Relaxed structures: IrAlO4

The Al and Ir atoms of IrAlO4 were arranged in different patterns on the sites that they share. All patterns used one cell of 24 atoms with 8 of these sites, and the atoms and the lattice relaxed.

IrAlO4 (Pmmn), relaxed in PBEsol (GPAW):
{"group": "Pmmn", "origin": 2, "cell": {"a": 6.249, "b": 6.263, "c": 5.98}, "sites": [["Al", "2a", 0.25, 0.25, 0.7567], ["Al", "2b", 0.25, 0.75, 0.9861], ["Ir", "2a", 0.25, 0.25, 0.2451], ["Ir", "2b", 0.25, 0.75, 0.4996], ["O", "4e", 0.25, 0.5521, 0.7503], ["O", "4e", 0.25, 0.5553, 0.2411], ["O", "4f", 0.0517, 0.25, 0.9925], ["O", "4f", 0.0556, 0.25, 0.5042]]}

IrAlO4 (P-421m), relaxed in r2SCAN (VASP):
{"group": "P-42_1m", "cell": {"a": 4.437, "c": 5.982}, "sites": [["Al", "2c", 0, 0.5, 0.615], ["Ir", "2c", 0, 0.5, 0.1286], ["O", "4e", 0.1931, 0.6931, 0.8667], ["O", "4e", 0.1994, 0.6994, 0.382]]}

IrAlO4 (P-421m), relaxed in PBEsol (GPAW):
{"group": "P-42_1m", "cell": {"a": 4.426, "c": 5.983}, "sites": [["Al", "2c", 0, 0.5, 0.6156], ["Ir", "2c", 0, 0.5, 0.127], ["O", "4e", 0.1944, 0.6944, 0.8694], ["O", "4e", 0.198, 0.698, 0.3783]]}

IrAlO4 (Cmmm), relaxed in r2SCAN (VASP):
{"group": "Cmmm", "cell": {"a": 6.236, "b": 6.303, "c": 3.02}, "sites": [["Al", "2c", 0, 0.5, 0.5], ["Ir", "2a", 0, 0, 0], ["O", "4g", 0.1891, 0.5, 0], ["O", "4j", 0, 0.1994, 0.5]]}

IrAlO4 (Cmmm), relaxed in PBEsol (GPAW):
{"group": "Cmmm", "cell": {"a": 6.223, "b": 6.295, "c": 3.018}, "sites": [["Al", "2c", 0, 0.5, 0.5], ["Ir", "2a", 0, 0, 0], ["O", "4g", 0.1905, 0.5, 0], ["O", "4j", 0, 0.1958, 0.5]]}
